Relaxed structures: HfZrTi2O8

In HfZrTi2O8, every Ti atom was replaced by V, Ge or Sn. Each began in the structure of HfZrTi2O8, and the atoms and the lattice relaxed within its symmetry.

HfZrGe2O8 (P422), held on the lattice of HfZrTi2O8, relaxed in PBEsol (VASP):
{"group": "P422", "cell": {"a": 5.048, "c": 4.862}, "sites": [["Ge", "2e", 0, 0.5, 0], ["Hf", "1b", 0, 0, 0.5], ["O", "8p", 0.1849, 0.3123, 0.2527], ["Zr", "1d", 0.5, 0.5, 0.5]]}
